Relaxed structures from a DFT study of interstitial Al in Te (P3121)

They can include metastable forms and reference structures, such as a clean host or a free molecule. Learned potentials proposed many of the starting structures, and made any amorphous part.

A periodic cell (Te54), relaxed in r2SCAN+rVV10:
54
Lattice="-13.4167 0 0 -6.7084 -11.6192 0 -6.7084 3.8731 11.8911" pbc="T T T"
Te -18.493 -8.803 0.011
Te -14.021 -8.802 0.011
Te -9.549 -8.802 0.011
Te -16.257 -4.93 0.011
Te -11.785 -4.929 0.011
Te -7.312 -4.93 0.011
Te -14.021 -1.056 0.011
Te -9.549 -1.056 0.011
Te -5.076 -1.057 0.011
Te -16.708 -7.733 1.99
Te -12.236 -7.733 1.99
Te -7.763 -7.733 1.99
Te -14.472 -3.86 1.99
Te -9.999 -3.86 1.99
Te -5.527 -3.86 1.99
Te -12.236 0.013 1.99
Te -7.764 0.013 1.99
Te -3.291 0.013 1.99
Te -18.465 -6.702 3.946
Te -13.994 -6.703 3.945
Te -9.521 -6.703 3.945
Te -16.23 -2.83 3.946
Te -11.757 -2.83 3.946
Te -7.285 -2.83 3.945
Te -13.994 1.043 3.946
Te -9.521 1.043 3.945
Te -5.049 1.043 3.946
Te -22.966 -8.802 5.956
Te -18.494 -8.802 5.956
Te -14.021 -8.802 5.956
Te -20.73 -4.929 5.956
Te -16.257 -4.929 5.956
Te -11.785 -4.929 5.956
Te -18.493 -1.056 5.956
Te -14.021 -1.056 5.956
Te -9.549 -1.056 5.956
Te -21.18 -7.733 7.934
Te -16.708 -7.733 7.934
Te -12.236 -7.733 7.934
Te -18.944 -3.86 7.934
Te -14.472 -3.86 7.934
Te -9.999 -3.86 7.935
Te -16.708 0.013 7.935
Te -12.236 0.013 7.935
Te -7.763 0.013 7.934
Te -22.938 -6.703 9.89
Te -18.465 -6.703 9.89
Te -13.993 -6.703 9.89
Te -20.701 -2.83 9.89
Te -16.229 -2.83 9.89
Te -11.757 -2.83 9.89
Te -18.465 1.043 9.89
Te -13.993 1.043 9.891
Te -9.521 1.043 9.891

A periodic cell (AlTe54, charge +3), relaxed in r2SCAN+rVV10:
55
Lattice="-13.4167 0 0 -6.7084 -11.6192 0 -6.7084 3.8731 11.8911" pbc="T T T"
Te -9.578 -8.845 0.043
Te -7.311 -5.028 0.047
Te -11.794 -4.925 0.023
Te -18.321 -8.729 0.118
Te -5.062 -1.116 0.059
Al -15.821 -9.747 0.232
Te -8.074 0.055 1.915
Te -7.835 -7.783 2.026
Te -5.494 -3.931 2.017
Te -14.477 -3.808 1.996
Te -10.011 -3.834 2.006
Te -12.332 -0.053 2.004
Te -3.244 -0.008 2.02
Te -16.623 -7.559 2.192
Te -12.085 -7.536 2.175
Te -9.565 -6.76 4.014
Te -14.011 -6.541 3.986
Te -7.242 -2.93 3.977
Te -16.254 -2.79 3.953
Te -11.806 -2.777 3.951
Te -14.041 1.019 3.97
Te -9.733 1.045 4.037
Te -5.016 1.027 3.955
Te -18.547 -6.659 4.07
Te -14.111 -8.772 5.89
Te -9.661 -1.122 5.912
Te -22.954 -8.938 6
Te -18.532 -8.845 6.014
Te -20.668 -4.967 5.995
Te -16.26 -4.917 5.995
Te -11.789 -4.922 5.97
Te -14.062 -1.124 5.967
Te -18.455 -1.049 5.958
Te -21.025 -7.874 7.905
Te -12.366 -7.761 7.864
Te -9.994 -3.861 7.925
Te -18.866 -3.774 7.941
Te -16.623 -0.009 7.937
Te -7.825 0.06 7.876
Te -16.652 -7.783 7.954
Te -14.477 -3.86 7.964
Te -12.225 -0.067 7.965
Te -20.698 -2.47 9.681
Te -23.047 -7.039 9.766
Te -11.699 -2.747 9.833
Te -18.402 -6.815 9.911
Te -13.998 -6.698 9.904
Te -16.237 -2.837 9.911
Te -13.971 0.937 9.947
Te -18.485 1.017 9.864
Te -9.574 1.103 9.896
Te -20.329 -4.552 11.731
Te -16.557 2.443 11.827
Te -9.534 -0.998 11.874
Te -7.384 2.769 11.885

A periodic cell (AlTe54, charge +1), relaxed in r2SCAN+rVV10:
55
Lattice="-13.4167 0 0 -6.7084 -11.6192 0 -6.7084 3.8731 11.8911" pbc="T T T"
Te -9.588 -8.836 0.031
Te -11.787 -4.913 0.025
Te -7.321 -4.944 0
Te -0.699 -1.165 0.004
Te -5.059 -8.647 0.06
Al -16.28 -9.865 1.054
Te -7.858 -7.751 2.017
Te -12.313 -7.729 2.049
Te -10.025 -3.858 1.997
Te -5.564 -3.866 2.04
Te -14.47 -3.832 1.995
Te -12.352 -0.139 2.007
Te -3.241 -0.051 1.984
Te -16.786 -7.217 2.079
Te -7.371 -0.281 2.073
Te -9.361 1.058 3.625
Te -14.05 -6.653 3.968
Te -9.592 -6.738 3.975
Te -11.789 -2.858 3.957
Te -16.246 -2.811 3.959
Te -7.357 -2.775 3.999
Te -14.021 0.97 3.976
Te -4.996 0.989 3.97
Te -18.677 -6.49 4.062
Te -14.057 -8.859 5.936
Te -18.44 -8.787 5.891
Te -22.937 -8.895 5.963
Te -20.796 -4.988 5.984
Te -11.821 -4.999 5.968
Te -16.282 -4.916 5.998
Te -14.04 -1.157 5.976
Te -9.575 -1.163 6.025
Te -18.468 -1.132 5.998
Te -21.039 -7.858 7.85
Te -12.297 -7.793 7.929
Te -16.69 -7.726 7.906
Te -9.974 -3.88 7.875
Te -18.987 -3.845 7.947
Te -12.141 -0.103 7.886
Te -7.736 -0.078 7.912
Te -14.481 -3.866 7.968
Te -16.674 -0.014 7.979
Te -22.852 -6.564 9.601
Te -20.775 -2.669 9.789
Te -11.755 -2.689 9.791
Te -9.517 1.074 9.825
Te -18.441 -6.765 9.865
Te -13.972 -6.718 9.916
Te -16.258 -2.821 9.907
Te -13.951 1.009 9.855
Te -18.44 1.063 9.905
Te -20.713 -4.917 11.867
Te -9.598 -0.975 11.867
Te -11.718 2.69 11.88
Te -16.092 3.061 11.88

A periodic cell (AlTe54, charge -1), relaxed in r2SCAN+rVV10:
55
Lattice="-13.4167 0 0 -6.7084 -11.6192 0 -6.7084 3.8731 11.8911" pbc="T T T"
Te -9.57 -8.837 0.002
Te -11.728 -4.915 0.039
Te -13.967 -8.773 0.056
Te -2.923 -4.986 0.059
Te -9.4 -0.632 0.066
Al -16.4 -9.448 1.152
Te -12.383 -0.115 1.902
Te -7.696 -7.758 1.989
Te -14.433 -3.759 1.96
Te -9.957 -3.83 2.013
Te -5.596 -3.834 2.01
Te -3.276 -0.033 1.951
Te -7.409 -0.149 2.076
Te -12.033 -7.664 2.178
Te -16.521 -6.99 2.31
Te -9.414 1.176 3.61
Te -16.226 -2.82 3.916
Te -14.036 0.969 3.903
Te -9.447 -6.723 3.962
Te -18.72 -6.537 4.005
Te -11.713 -2.88 3.982
Te -7.363 -2.744 3.982
Te -4.989 0.987 3.98
Te -13.723 -6.614 4.082
Te -18.521 -8.776 5.843
Te -16.269 -4.909 5.941
Te -14.018 -1.085 5.947
Te -22.954 -8.884 5.985
Te -14.087 -8.949 5.957
Te -11.78 -5.132 5.955
Te -7.407 -4.996 5.953
Te -9.618 -1.231 6.044
Te -18.489 -1.145 5.999
Te -21.072 -7.811 7.874
Te -16.715 -7.722 7.868
Te -14.449 -3.88 7.94
Te -9.915 -3.909 7.926
Te -7.798 -0.059 7.892
Te -12.158 -0.047 7.907
Te -12.367 -7.822 7.954
Te -18.982 -3.844 7.965
Te -16.658 0.016 7.966
Te -22.902 -6.479 9.595
Te -14.308 -6.861 9.777
Te -18.508 -6.741 9.825
Te -13.983 1.048 9.844
Te -9.61 0.964 9.809
Te -11.725 -2.99 9.947
Te -16.205 -2.835 9.88
Te -20.703 -2.749 9.893
Te -18.428 1.048 9.905
Te -11.952 -5.274 11.745
Te -7.559 2.626 11.793
Te -14.04 -1.077 11.88
Te -11.8 2.729 11.852

A periodic cell (AlTe54, charge -3), relaxed in r2SCAN+rVV10:
55
Lattice="-13.4167 0 0 -6.7084 -11.6192 0 -6.7084 3.8731 11.8911" pbc="T T T"
Te -18.479 -9.161 0.043
Te -11.891 -5.238 0.005
Te -16.196 -4.828 0.029
Te -14.13 -9.101 0.126
Al -16.357 -8.87 1.517
Te -7.765 -0.182 1.891
Te -12.244 -0.072 1.936
Te -3.303 0.02 1.904
Te -7.777 -7.698 1.989
Te -10.024 -3.886 1.965
Te -5.701 -3.727 1.974
Te -14.261 -3.646 1.965
Te -12.152 -7.692 2.096
Te -16.51 -6.556 2.561
Te -9.513 1.179 3.645
Te -9.557 -6.635 3.949
Te -16.105 -2.743 3.882
Te -7.522 -2.574 3.871
Te -13.976 1.026 3.88
Te -5.035 1.055 3.866
Te -11.644 -2.855 4.016
Te -13.62 -6.577 4.15
Te -18.904 -6.335 4.151
Te -18.465 -8.686 5.849
Te -7.615 -5.102 5.943
Te -16.102 -4.843 5.942
Te -5.204 -1.247 5.866
Te -14.039 -9.064 6.045
Te -23.05 -9.036 5.961
Te -9.633 -1.344 5.996
Te -13.934 -1.092 5.959
Te -11.713 -5.25 6.104
Te -16.669 -7.648 7.833
Te -19.043 -3.813 7.842
Te -7.711 -0.035 7.8
Te -21.231 -7.908 7.876
Te -16.74 -0.091 7.851
Te -12.101 -0.038 7.897
Te -12.226 -7.876 7.972
Te -14.311 -3.828 7.958
Te -9.834 -3.987 8.081
Te -22.992 -6.789 9.829
Te -14.11 -6.786 9.775
Te -18.458 -6.68 9.773
Te -16.169 -2.78 9.832
Te -20.647 -2.733 9.836
Te -18.443 0.955 9.835
Te -9.463 1.025 9.752
Te -13.977 1.059 9.759
Te -11.608 -3.007 10.018
Te -14.052 -1.08 11.843
Te -16.428 2.459 11.803
Te -7.376 2.705 11.816
Te -11.792 2.769 11.811
Te -16.225 -4.945 11.865

A periodic cell (AlTe54, charge -2, atomic moments summing to 0.6 μB), relaxed in r2SCAN+rVV10:
55
Lattice="-13.4167 0 0 -6.7084 -11.6192 0 -6.7084 3.8731 11.8911" pbc="T T T"
Te -18.467 -9.202 0.043
Te -14.064 -8.865 0.101
Al -16.335 -8.813 1.488
Te -7.765 -0.262 1.885
Te -12.224 -0.126 1.945
Te -3.295 0.006 1.91
Te -7.744 -7.78 1.966
Te -10.005 -3.929 1.983
Te -5.686 -3.777 2.023
Te -14.334 -3.665 1.953
Te -12.127 -7.711 2.07
Te -16.526 -6.514 2.591
Te -16.22 -10.435 3.565
Te -9.526 -6.732 3.92
Te -16.139 -2.746 3.899
Te -13.954 0.975 3.894
Te -5.054 1.002 3.88
Te -11.678 -2.876 4.001
Te -7.532 -2.679 3.966
Te -13.605 -6.615 4.109
Te -18.907 -6.452 4.09
Te -22.969 -8.932 5.942
Te -18.502 -8.727 5.852
Te -16.164 -4.869 5.932
Te -5.103 -1.132 5.896
Te -14.078 -9.049 6.005
Te -7.505 -4.943 6.012
Te -9.662 -1.291 5.976
Te -13.944 -1.123 5.964
Te -11.68 -5.221 6.078
Te -16.719 -7.647 7.835
Te -7.787 -0.05 7.796
Te -21.166 -7.866 7.886
Te -12.298 -7.908 7.942
Te -14.367 -3.862 7.934
Te -19.02 -3.8 7.927
Te -12.09 -0.072 7.904
Te -16.683 -0.039 7.872
Te -9.901 -4.018 8.072
Te -22.966 -6.806 9.823
Te -14.146 -6.8 9.781
Te -18.512 -6.703 9.793
Te -16.177 -2.827 9.84
Te -20.721 -2.623 9.801
Te -18.443 0.988 9.829
Te -13.945 1.003 9.799
Te -9.529 1.065 9.758
Te -11.677 -3.074 10.017
Te -16.231 -4.99 11.843
Te -16.327 2.574 11.824
Te -11.782 2.744 11.821
Te -7.392 2.711 11.829
Te -18.503 -1.19 11.884
Te -14.026 -1.089 11.887
Te -9.534 -0.922 11.88

A periodic cell (AlTe54, atomic moments summing to 0.6 μB), relaxed in r2SCAN+rVV10:
55
Lattice="-13.4167 0 0 -6.7084 -11.6192 0 -6.7084 3.8731 11.8911" pbc="T T T"
Te -13.979 -8.792 0.019
Te -9.57 -8.836 0.028
Te -11.757 -4.928 0.02
Te -2.881 -4.913 0.018
Te -9.416 -0.658 0.052
Al -16.386 -9.621 1.141
Te -7.762 -7.751 2.007
Te -9.988 -3.851 1.985
Te -14.419 -3.768 1.988
Te -5.577 -3.845 2.009
Te -12.361 -0.093 1.951
Te -3.258 -0.042 1.969
Te -12.169 -7.703 2.1
Te -7.419 -0.188 2.089
Te -16.578 -7.082 2.218
Te -9.406 1.107 3.673
Te -16.228 -2.795 3.933
Te -14.03 0.994 3.936
Te -9.529 -6.741 3.958
Te -13.898 -6.636 4.023
Te -11.751 -2.896 3.963
Te -7.357 -2.777 3.981
Te -4.986 0.99 3.978
Te -18.649 -6.517 4.052
Te -18.473 -8.768 5.875
Te -11.862 -5.117 5.923
Te -22.955 -8.891 5.987
Te -14.078 -8.948 5.952
Te -7.398 -5.009 5.96
Te -16.256 -4.894 5.971
Te -9.61 -1.235 6.046
Te -18.481 -1.146 5.992
Te -14.01 -1.1 5.958
Te -21.077 -7.816 7.885
Te -12.329 -7.816 7.928
Te -16.672 -7.716 7.906
Te -9.96 -3.899 7.871
Te -18.985 -3.845 7.948
Te -7.763 -0.071 7.897
Te -12.158 -0.047 7.907
Te -14.443 -3.856 7.956
Te -16.658 -0.01 7.974
Te -22.91 -6.462 9.592
Te -14.171 -6.822 9.822
Te -20.736 -2.736 9.844
Te -13.978 1.047 9.843
Te -9.553 1.01 9.824
Te -18.453 -6.748 9.855
Te -11.73 -2.867 9.89
Te -16.219 -2.826 9.893
Te -18.424 1.051 9.903
Te -11.928 -5.081 11.752
Te -14.035 -1.082 11.88
Te -11.77 2.709 11.865
Te -7.47 2.651 11.856

A periodic cell (AlTe54, charge +2, atomic moments summing to 0.6 μB), relaxed in r2SCAN+rVV10:
55
Lattice="-13.4167 0 0 -6.7084 -11.6192 0 -6.7084 3.8731 11.8911" pbc="T T T"
Te -9.6 -8.831 0.018
Te -5.062 -8.667 0.039
Te -11.8 -4.929 0.018
Al -16.316 -9.942 1.14
Te -12.3 -7.726 2.043
Te -7.861 -7.747 2.002
Te -10.033 -3.852 1.983
Te -5.535 -3.867 2.001
Te -14.47 -3.832 1.984
Te -12.38 -0.107 2.016
Te -3.228 -0.036 1.972
Te -16.762 -7.299 2.076
Te -7.329 -0.167 2.068
Te -9.306 0.976 3.787
Te -16.248 -2.808 3.939
Te -9.605 -6.721 3.954
Te -14.04 -6.649 3.966
Te -18.636 -6.53 4.047
Te -11.79 -2.861 3.954
Te -7.304 -2.83 3.969
Te -14.057 0.997 3.976
Te -5.002 0.992 3.961
Te -22.962 -8.849 5.941
Te -18.435 -8.782 5.886
Te -14.013 -8.816 5.956
Te -20.766 -4.966 5.975
Te -11.84 -4.984 5.953
Te -16.277 -4.906 5.985
Te -9.578 -1.208 6.021
Te -18.476 -1.133 5.991
Te -14.075 -1.147 5.961
Te -21.055 -7.804 7.845
Te -12.264 -7.752 7.948
Te -16.675 -7.723 7.897
Te -10.001 -3.865 7.885
Te -12.215 -0.073 7.89
Te -7.737 -0.079 7.915
Te -14.489 -3.859 7.959
Te -18.969 -3.848 7.957
Te -16.696 -0.007 7.961
Te -22.842 -6.614 9.655
Te -20.77 -2.734 9.822
Te -11.754 -2.704 9.802
Te -9.507 1.078 9.819
Te -18.436 -6.753 9.853
Te -13.98 -6.692 9.91
Te -16.267 -2.826 9.902
Te -18.451 1.045 9.901
Te -13.97 0.998 9.867
Te -9.568 -0.974 11.849
Te -20.716 -4.957 11.881
Te -14.03 -1.083 11.882
Te -11.721 2.729 11.875
Te -7.406 2.745 11.882
Te -16.127 3.042 11.889

A periodic cell (AlTe54, charge +3), relaxed in r2SCAN+rVV10:
55
Lattice="-13.4167 0 0 -6.7084 -11.6192 0 -6.7084 3.8731 11.8911" pbc="T T T"
Te -18.508 -8.828 0.007
Te -16.29 -4.959 0.017
Te -11.767 -4.995 0.017
Te -7.25 -4.954 0.005
Te -0.761 -1.131 0.027
Te -9.512 -8.75 0.066
Te -13.912 -8.699 0.094
Te -9.498 -1.189 0.081
Te -5.081 -1.115 0.077
Te -9.924 -3.832 1.944
Te -16.717 -7.726 1.996
Te -7.623 -7.699 2.025
Te -14.519 -3.876 1.986
Te -5.442 -3.848 2.01
Te -12.311 -0.065 1.975
Te -7.656 -0.015 1.987
Te -3.289 0.002 2.042
Te -12.206 -7.698 2.086
Te -11.745 -2.723 3.81
Te -9.375 -6.494 3.866
Te -7.221 -2.772 3.941
Te -9.501 1.07 3.876
Te -14.077 -6.675 3.962
Te -18.479 -6.644 3.952
Te -16.262 -2.826 3.963
Te -13.995 0.952 3.981
Te -5.022 1.046 4.001
Te -14.302 -8.924 5.795
Te -11.954 -4.889 5.816
Te -9.521 -1.029 5.911
Te -18.508 -8.784 5.969
Te -22.823 -8.464 6.046
Te -16.301 -4.948 5.973
Te -20.61 -4.833 5.974
Te -18.476 -1.072 5.992
Te -14.015 -1.144 5.958
Al -10.569 -6.613 7.59
Te -10.065 -3.872 7.906
Te -16.674 0.018 7.947
Te -12.185 -0.049 7.924
Te -7.789 0.002 7.914
Te -16.731 -7.73 7.961
Te -20.746 -7.649 8.019
Te -14.511 -3.895 7.971
Te -18.86 -3.791 7.988
Te -12.722 -7.996 8.117
Te -20.68 -2.775 9.9
Te -16.222 -2.783 9.913
Te -11.835 -2.839 9.944
Te -18.431 0.95 9.945
Te -13.915 0.994 9.889
Te -9.56 1.035 9.884
Te -22.672 -6.77 9.985
Te -18.453 -6.691 9.957
Te -14.275 -6.601 10.104

A periodic cell (AlTe54, charge +3), relaxed in r2SCAN+rVV10:
55
Lattice="-13.4167 0 0 -6.7084 -11.6192 0 -6.7084 3.8731 11.8911" pbc="T T T"
Te -14.135 -9.136 0.01
Te -5.145 -8.807 -0.001
Te -7.332 -4.87 0.048
Te -5.091 -1.118 0.036
Te -9.501 -0.965 0.019
Te -9.503 -8.963 0.075
Te -11.825 -4.137 0.208
Te -12.261 -7.855 1.904
Te -16.77 -7.735 1.964
Te -7.724 -7.739 1.999
Te -14.654 -3.852 2.016
Te -5.506 -3.867 1.984
Te -3.264 -0.043 2.022
Te -12.228 0.063 1.983
Te -7.71 0.086 2.026
Te -9.746 -3.623 2.19
Te -18.502 -6.7 3.938
Te -14.055 -6.639 3.884
Te -11.758 -2.56 3.943
Te -9.505 -6.721 3.966
Te -16.344 -2.837 4.004
Te -7.269 -2.837 3.993
Te -5.002 0.97 4.02
Te -14.007 1.091 3.96
Te -9.55 1.158 3.958
Te -14.061 -8.79 5.874
Te -16.248 -5.054 5.9
Te -11.906 -4.795 5.921
Te -14.028 -1.017 5.941
Te -22.929 -8.799 5.965
Te -18.519 -8.831 5.964
Te -20.74 -5.02 5.985
Te -18.476 -1.047 6.038
Te -9.56 -0.961 5.978
Te -14.275 -4.021 7.653
Te -12.213 -7.702 7.84
Te -18.825 -4 7.834
Te -16.668 -7.793 7.922
Te -21.094 -7.715 7.938
Te -10.113 -3.793 7.918
Te -12.216 0.047 7.949
Te -16.627 0.043 7.971
Te -7.798 0.097 7.956
Te -18.383 1.419 9.698
Te -13.99 -6.675 9.834
Te -18.429 -6.796 9.898
Te -22.901 -6.646 9.886
Te -20.567 -3.014 9.905
Te -11.837 -2.792 9.876
Te -13.981 1.098 9.898
Te -9.572 1.1 9.894
Te -16.184 -2.947 9.959
Al -18.396 -2.741 11.413
Te -9.632 -1.066 11.88
Te -7.336 2.902 11.862

A periodic cell (AlTe54, charge +2, atomic moments summing to 0.6 μB), relaxed in r2SCAN+rVV10:
55
Lattice="-13.4167 0 0 -6.7084 -11.6192 0 -6.7084 3.8731 11.8911" pbc="T T T"
Te -5.153 -8.881 0
Te -13.982 -8.776 0.03
Te -9.555 -8.77 0.02
Te -9.461 -1.221 0.002
Te -7.488 -0.179 1.847
Te -12.378 -0.056 1.906
Te -12.13 -7.685 1.999
Te -7.786 -7.705 2.012
Te -9.985 -3.901 2.014
Te -5.473 -3.895 1.957
Te -14.409 -3.762 1.963
Te -3.237 0.054 2
Te -16.762 -7.597 2.078
Te -9.689 0.178 3.729
Te -13.867 -6.524 3.914
Te -18.59 -6.352 3.944
Te -16.209 -2.752 3.913
Te -14.009 1.05 3.924
Te -5.025 1.046 3.937
Te -9.526 -6.686 3.982
Te -11.792 -2.988 4.001
Te -7.223 -2.888 3.95
Al -16.284 -8.957 4.365
Te -14.096 -8.71 5.781
Te -18.417 -8.589 5.92
Te -16.218 -4.817 5.949
Te -14.055 -1.09 5.936
Te -22.986 -8.814 5.994
Te -11.796 -5.079 6.025
Te -20.69 -4.957 5.966
Te -18.471 -1.067 5.958
Te -9.537 -1.496 6.163
Te -14.419 -3.787 7.947
Te -16.674 0.029 7.935
Te -12.254 -0.028 7.89
Te -7.739 -0.016 7.878
Te -21.175 -7.757 7.979
Te -16.611 -7.577 8.016
Te -18.849 -3.832 7.962
Te -12.066 -7.632 8.105
Te -9.954 -3.913 8.063
Te -9.549 1.033 9.794
Te -18.456 -6.566 9.886
Te -13.95 -6.599 9.895
Te -20.639 -2.814 9.917
Te -16.224 -2.761 9.887
Te -13.984 1.017 9.861
Te -18.451 1.077 9.88
Te -22.862 -6.762 9.98
Te -11.793 -2.854 9.963
Te -9.501 -0.938 11.835
Te -7.438 2.832 11.81
Te -18.481 -1.058 11.881
Te -14.052 -1.114 11.863
Te -11.784 2.884 11.887

A periodic cell (AlTe54, charge +2, atomic moments summing to 0.6 μB), relaxed in r2SCAN+rVV10:
55
Lattice="-13.4167 0 0 -6.7084 -11.6192 0 -6.7084 3.8731 11.8911" pbc="T T T"
Te -14.005 -8.809 0.033
Te -9.524 -8.829 0.008
Te -7.226 -5.003 0.007
Te -2.92 -4.997 0
Te -11.639 -4.745 0.004
Te -9.547 -1.11 0.014
Te -5.102 -1.081 0.031
Te -0.584 -0.927 0.043
Al -11.902 -2.279 1.19
Te -16.678 -7.701 2.004
Te -12.238 -7.728 2.002
Te -7.738 -7.74 2.017
Te -14.593 -3.977 2.034
Te -5.444 -3.899 1.992
Te -7.822 0.015 2.047
Te -3.362 0.004 2.017
Te -9.552 -4.031 2.101
Te -12.26 0.414 2.094
Te -11.524 -2.916 3.846
Te -18.457 -6.677 3.958
Te -13.986 -6.731 3.974
Te -9.508 -6.713 3.989
Te -16.266 -2.856 3.994
Te -7.222 -2.872 3.979
Te -5.109 1.023 3.966
Te -9.55 1.093 3.983
Te -14.12 1.212 4.055
Te -13.931 -1.031 5.909
Te -14.043 -8.858 5.967
Te -22.974 -8.847 5.989
Te -18.486 -8.774 6.002
Te -11.772 -5.089 6.048
Te -20.693 -5.005 6.01
Te -16.276 -5.003 5.974
Te -18.465 -1.11 5.952
Te -9.52 -1.069 5.98
Te -12.202 -7.748 7.905
Te -14.414 -3.938 7.904
Te -9.936 -3.947 7.943
Te -16.561 -0.064 7.863
Te -12.18 0.037 7.924
Te -21.185 -7.725 7.975
Te -16.692 -7.725 7.971
Te -18.9 -3.881 7.974
Te -7.766 -0.004 7.964
Te -18.355 1.1 9.679
Te -13.957 -6.587 9.816
Te -11.713 -2.799 9.844
Te -18.473 -6.696 9.913
Te -22.981 -6.635 9.863
Te -16.169 -2.875 9.881
Te -20.663 -2.838 9.913
Te -13.946 1.006 9.875
Te -9.49 1.06 9.921
Te -11.779 -4.855 11.882

A periodic cell (AlTe54, charge +1), relaxed in r2SCAN+rVV10:
55
Lattice="-13.4167 0 0 -6.7084 -11.6192 0 -6.7084 3.8731 11.8911" pbc="T T T"
Te -18.467 -8.866 0.008
Te -16.246 -4.979 0.018
Te -0.603 -0.946 0.068
Te -4.672 -1.642 1.37
Te -7.909 -7.719 1.894
Te -12.308 -7.605 1.92
Te -10.05 -3.843 1.917
Te -7.752 0.011 1.941
Te -16.672 -7.777 1.986
Te -5.748 -4.399 2.024
Te -14.488 -3.881 1.968
Te -12.116 0.031 2.007
Te -3.156 0.653 2.041
Te -11.886 -10.13 3.842
Te -14.047 -6.56 3.921
Te -9.595 -6.574 3.886
Te -7.354 -2.971 3.91
Te -11.752 -2.791 3.912
Te -9.484 1.115 3.86
Te -18.486 -6.922 3.999
Te -16.26 -3.002 3.972
Te -13.733 1.041 4.067
Te -9.453 -1.104 5.814
Te -14.046 -8.694 5.904
Te -9.597 -8.691 5.892
Te -11.766 -4.919 5.941
Te -5.184 -0.815 5.855
Te -18.4 -9.025 5.991
Te -16.222 -5.068 5.996
Te -20.757 -4.983 5.966
Te -13.999 -1.174 5.98
Te -7.502 -0.076 7.592
Te -16.542 -7.78 7.871
Te -21.183 -7.708 7.878
Te -12.189 -7.647 7.927
Te -14.425 -3.855 7.921
Te -9.925 -3.864 7.896
Te -18.926 -3.806 7.864
Te -12.093 -0.172 7.865
Te -16.804 0.169 7.86
Te -18.418 -6.913 9.828
Te -22.919 -6.654 9.84
Te -20.681 -2.785 9.79
Te -16.302 -2.749 9.756
Te -18.521 1.149 9.821
Te -13.938 -6.638 9.904
Te -11.699 -2.892 9.877
Te -13.821 0.912 9.884
Te -9.418 0.989 9.873
Al -11.616 2.261 10.692
Te -20.754 -4.886 11.821
Te -16.451 -4.899 11.778
Te -18.553 -1.021 11.823
Te -16.224 2.82 11.839
Te -14.224 -1.391 11.868

A periodic cell (AlTe54, charge +1), relaxed in r2SCAN+rVV10:
55
Lattice="-13.4167 0 0 -6.7084 -11.6192 0 -6.7084 3.8731 11.8911" pbc="T T T"
Te -14.122 -8.826 0.018
Te -2.885 -4.921 0.042
Te -18.462 -8.799 0.084
Te -13.959 -1.1 0.107
Te -11.805 -0.224 1.807
Te -5.563 -3.783 1.92
Te -16.666 -7.682 2.048
Te -12.333 -7.723 2.011
Te -7.925 -7.645 1.988
Te -14.471 -3.875 2.037
Te -9.986 -3.93 1.951
Te -7.621 -0.049 1.968
Te -3.316 0.229 2.178
Al -8.593 -9.709 3.563
Te -9.701 -6.467 3.92
Te -7.348 -2.832 3.908
Te -9.407 0.989 3.937
Te -14.051 -6.711 3.997
Te -18.455 -6.634 3.967
Te -11.737 -2.942 3.955
Te -16.259 -2.837 3.978
Te -5.375 1.016 3.965
Te -13.148 0.701 4.234
Te -9.644 -8.716 5.79
Te -16.357 -4.954 5.943
Te -7.375 -4.913 5.937
Te -14.132 -8.822 6.019
Te -11.799 -4.994 5.985
Te -9.572 -1.074 6.003
Te -5.255 -1.12 5.952
Te -18.336 -8.675 6.079
Te -14.036 -1.399 6.143
Te -16.815 0.01 7.898
Te -21.058 -7.674 8.009
Te -12.263 -7.748 8.013
Te -14.543 -3.872 7.985
Te -9.95 -3.861 7.98
Te -18.985 -3.821 7.961
Te -12.195 -0.12 7.994
Te -7.784 0.035 8.009
Te -16.662 -7.622 8.091
Te -14.171 0.941 9.779
Te -22.926 -6.66 9.858
Te -16.434 -2.853 9.883
Te -11.759 -2.863 9.947
Te -20.79 -2.815 9.893
Te -18.599 1.006 9.866
Te -18.616 -6.773 9.984
Te -13.905 -6.739 10.016
Te -9.609 1.084 9.961
Te -14.191 -1.067 11.739
Te -16.534 -5.033 11.779
Te -12.013 2.575 11.85
Te -16.273 2.795 11.808
Te -18.603 -1.116 11.87

A periodic cell (AlTe54, atomic moments summing to 0.6 μB), relaxed in r2SCAN+rVV10:
55
Lattice="-13.4167 0 0 -6.7084 -11.6192 0 -6.7084 3.8731 11.8911" pbc="T T T"
Te -13.975 -8.849 0.046
Te -5.073 -8.782 0.001
Te -11.685 -4.99 0.031
Te -9.413 -1.249 0.046
Te -5.29 -3.873 1.682
Te -14.466 -3.681 1.836
Te -7.69 -7.702 1.941
Te -16.674 -7.579 1.879
Te -7.594 -0.019 1.926
Te -12.195 0.069 1.889
Te -12.184 -7.69 1.966
Te -9.791 -3.981 1.952
Te -3.278 0.084 1.958
Te -18.453 -6.51 3.777
Te -14.046 -6.545 3.788
Te -16.261 -2.722 3.799
Te -13.933 1.115 3.845
Te -9.461 -6.737 3.925
Te -11.6 -2.911 3.921
Te -9.473 0.911 3.867
Te -5.017 1.087 3.942
Te -7.313 -2.78 3.994
Al -9.454 -1.51 4.83
Te -14.21 -8.713 5.787
Te -18.508 -8.642 5.83
Te -16.301 -4.848 5.82
Te -13.953 -1.012 5.844
Te -22.922 -8.843 5.939
Te -11.97 -5.211 5.911
Te -7.328 -4.874 5.971
Te -5.094 -0.97 5.981
Te -9.211 -1.577 7.395
Te -12.368 -7.69 7.804
Te -16.79 -7.561 7.847
Te -14.532 -3.816 7.83
Te -21.14 -7.751 7.916
Te -18.949 -3.844 7.918
Te -16.608 0.031 7.931
Te -12.215 0.04 7.861
Te -7.6 0.697 7.911
Te -10.233 -4.361 7.989
Te -14.043 -6.549 9.805
Te -16.228 -2.776 9.832
Te -13.931 1.149 9.783
Te -9.559 1.452 9.809
Te -22.939 -6.904 9.935
Te -18.503 -6.57 9.851
Te -20.676 -2.899 9.921
Te -11.85 -2.908 9.862
Te -18.198 1.05 9.986
Te -9.388 -0.796 11.65
Te -13.871 -1.022 11.785
Te -7.319 2.963 11.806
Te -16.224 -4.888 11.859
Te -11.817 2.865 11.871
